Relaxed structures: AuAlO2

One point defect at a time was put into AuAlO2: O vacancy; H interstitial. The perfect cell has 32 atoms. Its lattice was held, and the atoms relaxed.

A neutral O vacancy in AuAlO2 (P63/mmc), 32-atom cell, relaxed in PBEsol (VASP):
{"group": "P3m1", "cell": {"a": 5.795, "c": 12.174}, "sites": [["Al", "1b", "1/3", "2/3", 0.4938], ["Al", "1b", "1/3", "2/3", 0.997], ["Al", "3d", 0.3267, 0.1634, 0.0011], ["Al", "3d", 0.3391, 0.1696, 0.4969], ["Au", "1a", 0, 0, 0.3271], ["Au", "1c", "2/3", "1/3", 0.7511], ["Au", "3d", 0.0001, 0.5001, 0.2471], ["Au", "3d", 0.1665, 0.333, 0.7466], ["O", "1a", 0, 0, 0.075], ["O", "1c", "2/3", "1/3", 0.5763], ["O", "1c", "2/3", "1/3", 0.9229], ["O", "3d", 0.0018, 0.5009, 0.0774], ["O", "3d", 0.1631, 0.3262, 0.5707], ["O", "3d", 0.1683, 0.3366, 0.9192], ["O", "3d", 0.5005, 0.001, 0.419]]}

A neutral H interstitial in AuAlO2 (P63/mmc), 32-atom cell, relaxed in PBEsol (VASP):
{"group": "P3m1", "cell": {"a": 5.795, "c": 12.174}, "sites": [["Al", "1b", "1/3", "2/3", 0.4949], ["Al", "1b", "1/3", "2/3", 0.9998], ["Al", "3d", 0.3334, 0.1667, 0.9983], ["Al", "3d", 0.3334, 0.1667, 0.4965], ["Au", "1a", 0, 0, 0.2474], ["Au", "1c", "2/3", "1/3", 0.7474], ["Au", "3d", 0.1752, 0.3505, 0.7474], ["Au", "3d", 0.5003, 0.0006, 0.2474], ["H", "1a", 0, 0, 0.7473], ["O", "1a", 0, 0, 0.0749], ["O", "1a", 0, 0, 0.4198], ["O", "1c", "2/3", "1/3", 0.5757], ["O", "1c", "2/3", "1/3", 0.919], ["O", "3d", 0.1678, 0.3356, 0.9215], ["O", "3d", 0.1678, 0.3356, 0.5733], ["O", "3d", 0.5008, 0.0015, 0.0755], ["O", "3d", 0.5008, 0.0015, 0.4192]]}
